Computed properties of CuNiCl3I (P1)

This crystal was derived from CuFeCl3I (P1) by replacing Fe by Ni.

Method
PBEsol: plane-wave DFT (our DFT code), gave the structure
r2SCAN: meta-GGA DFT (VASP), at the PBEsol geometry
LDA: plane-wave DFT (VASP), at the PBEsol geometry

Computing times, on virtual CPUs of a shared AMD EPYC server
Method | k-points | One run
PBEsol (our DFT code) | 7×7×7 | 4.1 min on 1 CPU
LDA (VASP) | 7×7×7 | not given
r2SCAN (VASP) | 7×7×7 | not given
HSE06 (our DFT code) | 7×7×7 | 5.3 min on 12 CPUs
One run is the wall time to compute the 6-atom cell from scratch, at fixed geometry with those k-points, plus any analysis of its bands, orbitals and charges, which differs between methods.

PBEsol often misses the gap of magnetic compounds like this one. The formation energy's elemental references include the I2 molecule. The density of states is a broadened average over interpolated bands, and can be 20% or more from the value at the Fermi level itself. Bulk CuNiCl3I was computed with parallel spins. At its relaxed geometry under PBEsol, the lower of two antiparallel starts ends about 25 meV per magnetic atom lower, so the moment, gap and stability given are not the ground state's.

Structure
data_CuNiCl3I
_symmetry_space_group_name_H-M 'P1'
_symmetry_Int_Tables_number 1
_cell_length_a 5.485
_cell_length_b 5.662
_cell_length_c 6.264
_cell_angle_alpha 112.82
_cell_angle_beta 115.27
_cell_angle_gamma 91.3
loop_
_atom_site_label
_atom_site_fract_x
_atom_site_fract_y
_atom_site_fract_z
Cl1 0.8668 0.9031 0.2529
Cl2 0.646 0.1091 0.7363
Cl3 0.377 0.3285 0.2292
Ni1 0.7276 0.2196 0.4743
Cu1 0 0.9973 0.9987
I1 0.1279 0.6027 0.7374

Properties
Property | PBEsol | r2SCAN | LDA
Formation energy (eV/atom) | −0.453 | n/a | n/a
Spin moment per atom (μB) | 0.49 | 0.50 | 0.47
Volume per atom (Å³) | 26.33 | n/a | n/a
Density of states at E_F (states/eV per atom) | 0.59 | 0.33 | 0.81

It has no band gap in PBEsol, and the states at the Fermi level are mainly Ni d and Cl p. The hybrid HSE06 in the program VASP has no result, as it failed a test of convergence. The machine-learned potential SevenNet-l3i5 has no result, as it relaxes the crystal to another structure.